Relaxed structures: SiC

One point defect at a time was put into strained SiC: C vacancy; Si vacancy. The perfect cell has 32 atoms. Its lattice was held, and the atoms relaxed.

A neutral C vacancy in SiC (I-4m2), under +1% of biaxial strain in the (001) plane, 32-atom cell, spin-polarized, relaxed in PBE (Quantum ESPRESSO):
{"group": "I-42m", "cell": {"a": 8.861, "c": 8.685}, "sites": [["C", "2b", 0, 0, 0.5], ["C", "4c", 0, 0.5, 0], ["C", "8i", 0.2457, 0.2457, 0.4987], ["C", "16j", 0.0005, 0.2486, 0.753], ["Si", "8i", 0.1232, 0.1232, 0.6268], ["Si", "8i", 0.128, 0.128, 0.1164], ["Si", "16j", 0.1245, 0.3735, 0.3745]]}
